Trigonal LuSnPBr from first principles

The starting structure is that of LuS (Fm-3m), with S replaced by equal parts of P and Br and half of the Lu replaced by Sn in one ordered arrangement.

The geometry is from rVV10 (420 eV cutoff) under symmetry constraints. Single-point runs followed with r2SCAN.

Computing times, on virtual CPUs of a shared Intel Xeon (Granite Rapids) server
Method | k-points | One run
rVV10 | 11×11×11 | 2.9 min on 1 CPU
r2SCAN | 11×11×11 | 2.2 min on 1 CPU
One run is the wall time to compute the 4-atom cell from scratch, at fixed geometry with those k-points, plus any analysis of its bands, orbitals and charges, which differs between methods.

A machine-learned potential finds that this structure, once disturbed, distorts and gains at least 18 meV per atom. The density of states is a broadened average over interpolated bands, and can be 20% or more from the value at the Fermi level itself. The formation energy's elemental references include the Br2 molecule and orthorhombic P. The Fermi velocity is from interpolated bands, which at times puts it 10 to 20% too low. The geometry comes from the rVV10 functional, which tends to make lattice constants too large, by up to about 3%. The k-mesh alone can make changes of about 3% in the density of states, so its trend here is hardly resolved.

Trigonal, R3m (No. 160, hexagonal axes), with a = 3.875 Å, c = 25.886 Å
P 3a (0, 0, 0.2357)
Br 3a (0, 0, 0.7734)
Sn 3a (0, 0, 0.9781)
Lu 3a (0, 0, 0.5128)

Method | Formation energy (eV/atom) | Volume per atom (Å³) | Density of states at E_F (states/eV per atom) | Mean Fermi velocity (10⁵ m/s)
rVV10 | −0.927 | 28.06 | 0.60 | 2.4
r2SCAN | n/a | n/a | 0.52 | 2.6

It has no band gap in rVV10.